Relaxed structures: In4AlPSb4

In In4AlPSb4, one In atom in 12 (site 2 of 4) was replaced by Cd or Sn. All runs used one cell of 30 atoms, in which the atoms and the lattice relaxed.

In4AlPSb4 (Cm), relaxed in GAM (VASP):
{"group": "Cm", "cell": {"a": 15.149, "b": 4.589, "c": 11.268, "beta": 119.25}, "sites": [["Al", "2a", 0.1808, 0, 0.7968], ["In", "2a", 0.107, 0.5, 0.4057], ["In", "2a", 0.3007, 0.5, 0.1948], ["In", "2a", 0.4174, 0, 0.6255], ["In", "2a", 0.4941, 0.5, 0.9747], ["P", "2a", 0.0096, 0, 0.7526], ["Sb", "2a", 0.0948, 0.5, 0.141], ["Sb", "2a", 0.2079, 0, 0.5729], ["Sb", "2a", 0.2847, 0.5, 0.9273], ["Sb", "2a", 0.403, 0, 0.3587]]}

In4AlPSb4 (Cm), relaxed in r2SCAN+D3(BJ)-ATM (our DFT code):
{"group": "Cm", "cell": {"a": 14.726, "b": 4.472, "c": 10.955, "beta": 119.37}, "sites": [["Al", "2a", 0.1836, 0, 0.7974], ["In", "2a", 0.1068, 0.5, 0.4043], ["In", "2a", 0.3015, 0.5, 0.1963], ["In", "2a", 0.416, 0, 0.6244], ["In", "2a", 0.4935, 0.5, 0.9765], ["P", "2a", 0.008, 0, 0.7513], ["Sb", "2a", 0.0947, 0.5, 0.1407], ["Sb", "2a", 0.2073, 0, 0.57], ["Sb", "2a", 0.2858, 0.5, 0.9299], ["Sb", "2a", 0.4029, 0, 0.3591]]}

In4AlPSb4 (Cm), relaxed in HSE06 (our DFT code):
{"group": "Cm", "cell": {"a": 14.772, "b": 4.484, "c": 10.99, "beta": 119.36}, "sites": [["Al", "2a", 0.1837, 0, 0.7974], ["In", "2a", 0.1066, 0.5, 0.4044], ["In", "2a", 0.3013, 0.5, 0.1963], ["In", "2a", 0.4158, 0, 0.6238], ["In", "2a", 0.4938, 0.5, 0.977], ["P", "2a", 0.0078, 0, 0.7514], ["Sb", "2a", 0.0949, 0.5, 0.141], ["Sb", "2a", 0.2071, 0, 0.5697], ["Sb", "2a", 0.2861, 0.5, 0.9303], ["Sb", "2a", 0.4028, 0, 0.3587]]}

Cd substituting for In (site 2 of 4) in In4AlPSb4 (Cm), 1 in 12, relaxed in r2SCAN (our DFT code):
30
Lattice="-7.4069 -6.7129 -0.019 -7.4069 6.7129 -0.019 5.3622 0 -9.5604" pbc="T T T"
Sb -1.398 -4.479 -8.211
Sb -1.383 0 -8.239
Sb -1.398 4.479 -8.211
In -6.042 -2.2 -7.726
In 1.363 0 -7.695
In -6.042 2.2 -7.726
Sb -5.417 -4.458 -6.167
Sb -5.417 4.458 -6.167
Sb -5.443 0 -6.117
In -2.661 -4.507 -5.682
In -2.684 0 -5.734
In -2.661 4.507 -5.682
Sb -2.023 -2.234 -4.132
Sb -9.383 0 -4.118
Sb -2.023 2.234 -4.132
In -6.634 -4.473 -3.601
In -6.634 4.473 -3.601
Cd -6.614 0 -3.533
P -5.937 -2.269 -2.405
P -13.369 0 -2.414
P -5.937 2.269 -2.405
Al -3.615 -2.261 -1.952
Al -11.02 0 -2.002
Al -3.615 2.261 -1.952
Sb -10.172 -2.224 -0.711
Sb -2.803 0 -0.696
Sb -10.172 2.224 -0.711
In -7.357 -2.248 -0.262
In -7.357 2.248 -0.262
In 0.009 0 -0.219

Cd substituting for In (site 2 of 4) in In4AlPSb4 (Cm), 1 in 12, relaxed in PBEsol (our DFT code):
30
Lattice="-7.369 -6.6747 -0.0143 -7.369 6.6747 -0.0143 5.3407 0 -9.5025" pbc="T T T"
Sb -1.381 -4.453 -8.156
Sb -1.368 0 -8.186
Sb -1.381 4.453 -8.156
In -6 -2.184 -7.674
In -6 2.184 -7.674
In 1.366 0 -7.646
Sb -5.384 -4.431 -6.122
Sb -5.422 0 -6.056
Sb -5.384 4.431 -6.122
In -2.672 0 -5.702
In -2.641 -4.482 -5.644
In -2.641 4.482 -5.644
Sb -2.012 -2.219 -4.105
Sb -9.32 0 -4.08
Sb -2.012 2.219 -4.105
In -6.603 -4.447 -3.574
In -6.603 4.447 -3.574
Cd -6.579 0 -3.499
P -5.918 -2.246 -2.397
P -13.31 0 -2.395
P -5.918 2.246 -2.397
Al -10.966 0 -1.985
Al -3.6 -2.247 -1.936
Al -3.6 2.247 -1.936
Sb -10.114 -2.211 -0.7
Sb -2.783 0 -0.689
Sb -10.114 2.211 -0.7
In -7.315 -2.236 -0.258
In -7.315 2.236 -0.258
In 0.012 0 -0.218

Cd substituting for In (site 2 of 4) in In4AlPSb4 (Cm), 1 in 12, relaxed in GAM (VASP):
30
Lattice="-7.5794 -6.8703 -0.0264 -7.5794 6.8703 -0.0264 5.4781 0 -9.7953" pbc="T T T"
Sb -1.425 0 -8.453
Sb -1.442 -4.587 -8.42
Sb -1.442 4.587 -8.42
In -6.192 -2.255 -7.939
In 1.384 0 -7.899
In -6.192 2.255 -7.939
Sb -5.55 -4.564 -6.33
Sb -5.561 0 -6.301
Sb -5.55 4.564 -6.33
In -2.744 0 -5.862
In -2.734 -4.612 -5.814
In -2.734 4.612 -5.814
Sb -2.077 -2.29 -4.207
Sb -9.626 0 -4.203
Sb -2.077 2.29 -4.207
In -6.771 -4.577 -3.676
In -6.771 4.577 -3.676
Cd -6.76 0 -3.631
P -6.058 -2.343 -2.452
P -13.667 0 -2.477
P -6.058 2.343 -2.452
Al -11.319 0 -2.062
Al -3.737 -2.32 -2.006
Al -3.737 2.32 -2.006
Sb -10.415 -2.276 -0.769
Sb -10.415 2.276 -0.769
Sb -2.878 0 -0.747
In -7.508 -2.306 -0.292
In -7.508 2.306 -0.292
In 0.025 0 -0.244

Cd substituting for In (site 2 of 4) in In4AlPSb4 (Cm), 1 in 12, relaxed in r2SCAN+D3(BJ)-ATM (our DFT code):
30
Lattice="-7.3757 -6.6836 -0.021 -7.3757 6.6836 -0.021 5.337 0 -9.5185" pbc="T T T"
Sb -1.395 -4.459 -8.178
Sb -1.38 0 -8.206
Sb -1.395 4.459 -8.178
In -6.019 -2.189 -7.695
In 1.357 0 -7.661
In -6.019 2.189 -7.695
Sb -5.396 -4.438 -6.142
Sb -5.425 0 -6.088
Sb -5.396 4.438 -6.142
In -2.649 -4.487 -5.659
In -2.675 0 -5.711
In -2.649 4.487 -5.659
Sb -2.014 -2.224 -4.114
Sb -9.34 0 -4.101
Sb -2.014 2.224 -4.114
In -6.608 -4.454 -3.587
In -6.608 4.454 -3.587
Cd -6.586 0 -3.514
P -5.913 -2.259 -2.399
P -13.314 0 -2.41
P -5.913 2.259 -2.399
Al -10.975 0 -1.996
Al -3.601 -2.251 -1.943
Al -3.601 2.251 -1.943
Sb -10.13 -2.214 -0.712
Sb -2.792 0 -0.695
Sb -10.13 2.214 -0.712
In -7.328 -2.237 -0.265
In -7.328 2.237 -0.265
In 0.007 0 -0.22

Cd substituting for In (site 2 of 4) in In4AlPSb4 (Cm), 1 in 12, relaxed in HSE06 (our DFT code):
30
Lattice="-7.3878 -6.6967 -0.0016 -7.3878 6.6967 -0.0016 5.3709 0 -9.5985" pbc="T T T"
Sb -1.361 0 -8.252
Sb -1.373 -4.469 -8.22
Sb -1.373 4.469 -8.22
In -5.991 -2.193 -7.74
In 1.39 0 -7.726
In -5.991 2.193 -7.74
Sb -5.398 -4.448 -6.165
Sb -5.398 4.448 -6.165
Sb -5.421 0 -6.118
In -2.66 0 -5.757
In -2.638 -4.493 -5.703
In -2.638 4.493 -5.703
Sb -2.021 -2.227 -4.139
Sb -9.375 0 -4.109
Sb -2.021 2.227 -4.139
In -6.609 -4.463 -3.599
In -6.609 4.463 -3.599
Cd -6.593 0 -3.539
P -5.926 -2.268 -2.39
P -13.339 0 -2.384
P -5.926 2.268 -2.39
Al -3.598 -2.257 -1.953
Al -10.983 0 -1.982
Al -3.598 2.257 -1.953
Sb -10.142 -2.221 -0.679
Sb -2.793 0 -0.683
Sb -10.142 2.221 -0.679
In -7.323 -2.246 -0.243
In 0.021 0 -0.219
In -7.323 2.246 -0.243

Sn substituting for In (site 2 of 4) in In4AlPSb4 (Cm), 1 in 12, relaxed in r2SCAN (our DFT code):
30
Lattice="-7.3785 -6.8251 0.0023 -7.3785 6.8251 0.0023 5.3691 0 -9.5593" pbc="T T T"
Sb -1.375 -4.555 -8.226
Sb -1.378 0 -8.227
Sb -1.375 4.555 -8.226
In -6.002 -2.296 -7.668
In 1.384 0 -7.684
In -6.002 2.296 -7.668
Sb -5.375 -4.564 -6.129
Sb -5.396 0 -6.136
Sb -5.375 4.564 -6.129
In -2.599 -4.527 -5.695
In -2.614 0 -5.683
In -2.599 4.527 -5.695
Sb -2.004 -2.269 -4.119
Sb -9.404 0 -4.141
Sb -2.004 2.269 -4.119
In -6.587 -4.606 -3.57
In -6.587 4.606 -3.57
Sn -6.573 0 -3.511
P -5.923 -2.367 -2.385
P -13.29 0 -2.359
P -5.923 2.367 -2.385
Al -3.578 -2.294 -1.94
Al -10.945 0 -1.918
Al -3.578 2.294 -1.94
Sb -10.158 -2.272 -0.67
Sb -2.81 0 -0.697
Sb -10.158 2.272 -0.67
In -7.342 -2.284 -0.216
In 0.012 0 -0.221
In -7.342 2.284 -0.216

Sn substituting for In (site 2 of 4) in In4AlPSb4 (Cm), 1 in 12, relaxed in PBEsol (our DFT code):
30
Lattice="-7.3404 -6.7967 0.0035 -7.3404 6.7967 0.0035 5.343 0 -9.4995" pbc="T T T"
Sb -1.363 -4.534 -8.18
Sb -1.368 0 -8.175
Sb -1.363 4.534 -8.18
In -5.966 -2.29 -7.614
In 1.38 0 -7.633
In -5.966 2.29 -7.614
Sb -5.343 -4.547 -6.084
Sb -5.364 0 -6.098
Sb -5.343 4.547 -6.084
In -2.577 -4.506 -5.659
In -2.577 4.506 -5.659
In -2.595 0 -5.643
Sb -1.992 -2.259 -4.09
Sb -9.356 0 -4.114
Sb -1.992 2.259 -4.09
In -6.553 -4.585 -3.54
Sn -6.542 0 -3.49
In -6.553 4.585 -3.54
P -5.904 -2.346 -2.378
P -5.904 2.346 -2.378
P -13.229 0 -2.346
Al -3.565 -2.28 -1.924
Al -10.893 0 -1.899
Al -3.565 2.28 -1.924
Sb -10.106 -2.265 -0.665
Sb -2.791 0 -0.691
Sb -10.106 2.265 -0.665
In -7.306 -2.27 -0.217
In 0.015 0 -0.22
In -7.306 2.27 -0.217

Sn substituting for In (site 2 of 4) in In4AlPSb4 (Cm), 1 in 12, relaxed in GAM (VASP):
30
Lattice="-7.5638 -6.9578 -0.0073 -7.5638 6.9578 -0.0073 5.4915 0 -9.8076" pbc="T T T"
Sb -1.42 -4.642 -8.444
Sb -1.423 0 -8.443
Sb -1.42 4.642 -8.444
In -6.164 -2.34 -7.901
In 1.405 0 -7.897
In -6.164 2.34 -7.901
Sb -5.518 -4.648 -6.301
Sb -5.518 0 -6.32
Sb -5.518 4.648 -6.301
In -2.68 -4.611 -5.839
In -2.676 0 -5.818
In -2.68 4.611 -5.839
Sb -2.065 -2.317 -4.198
Sb -9.67 0 -4.237
Sb -2.065 2.317 -4.198
In -6.74 -4.677 -3.661
In -6.74 4.677 -3.661
Sn -6.744 0 -3.636
P -6.052 -2.386 -2.437
P -13.614 0 -2.432
P -6.052 2.386 -2.437
Al -3.703 -2.332 -1.998
Al -11.269 0 -1.991
Al -3.703 2.332 -1.998
Sb -10.42 -2.317 -0.73
Sb -2.876 0 -0.732
Sb -10.42 2.317 -0.73
In -7.513 -2.327 -0.248
In 0.038 0 -0.245
In -7.513 2.327 -0.248

Sn substituting for In (site 2 of 4) in In4AlPSb4 (Cm), 1 in 12, relaxed in r2SCAN+D3(BJ)-ATM (our DFT code):
30
Lattice="-7.3453 -6.801 0.0044 -7.3453 6.801 0.0044 5.3476 0 -9.5147" pbc="T T T"
Sb -1.367 -4.539 -8.189
Sb -1.371 0 -8.19
Sb -1.367 4.539 -8.189
In -5.971 -2.287 -7.627
In 1.38 0 -7.649
In -5.971 2.287 -7.627
Sb -5.348 -4.549 -6.097
Sb -5.373 0 -6.099
Sb -5.348 4.549 -6.097
In -2.581 -4.511 -5.666
In -2.6 0 -5.655
In -2.581 4.511 -5.666
Sb -1.994 -2.26 -4.097
Sb -9.356 0 -4.115
Sb -1.994 2.26 -4.097
In -6.556 -4.592 -3.549
Sn -6.54 0 -3.484
In -6.556 4.592 -3.549
P -5.898 -2.361 -2.376
P -5.898 2.361 -2.376
P -13.229 0 -2.344
Al -3.563 -2.287 -1.929
Al -10.894 0 -1.904
Al -3.563 2.287 -1.929
Sb -10.113 -2.265 -0.664
Sb -2.8 0 -0.696
Sb -10.113 2.265 -0.664
In -7.31 -2.276 -0.217
In 0.009 0 -0.222
In -7.31 2.276 -0.217

Sn substituting for In (site 2 of 4) in In4AlPSb4 (Cm), 1 in 12, relaxed in HSE06 (our DFT code):
30
Lattice="-7.3659 -6.8139 0.0063 -7.3659 6.8139 0.0063 5.3652 0 -9.5535" pbc="T T T"
Sb -1.368 -4.549 -8.214
Sb -1.369 0 -8.218
Sb -1.368 4.549 -8.214
In -5.988 -2.292 -7.66
In 1.386 0 -7.68
In -5.988 2.292 -7.66
Sb -5.363 -4.556 -6.122
Sb -5.385 0 -6.13
Sb -5.363 4.556 -6.122
In -2.593 -4.522 -5.686
In -2.609 0 -5.678
In -2.593 4.522 -5.686
Sb -2 -2.264 -4.118
Sb -9.379 0 -4.129
Sb -2 2.264 -4.118
In -6.572 -4.599 -3.564
In -6.572 4.599 -3.564
Sn -6.552 0 -3.505
P -5.919 -2.364 -2.379
P -5.919 2.364 -2.379
P -13.27 0 -2.35
Al -3.57 -2.29 -1.939
Al -10.922 0 -1.91
Al -3.57 2.29 -1.939
Sb -10.139 -2.27 -0.661
Sb -2.804 0 -0.693
Sb -10.139 2.27 -0.661
In -7.328 -2.281 -0.21
In 0.015 0 -0.22
In -7.328 2.281 -0.21
